Relaxed structures: Ta3C2

In Ta3C2, every Ta atom was replaced by Ti or Nb. Each began in the structure of Ta3C2, and the atoms and the lattice relaxed within its symmetry.

Ti3C2 (P63/mmc), unstable to distortion according to a learned potential, relaxed in PBEsol (GPAW):
{"group": "P6_3/mmc", "cell": {"a": 3.044, "c": 14.978}, "sites": [["C", "4f", "1/3", "2/3", 0.0857], ["Ti", "2a", 0, 0, 0], ["Ti", "4f", "1/3", "2/3", 0.6566]]}
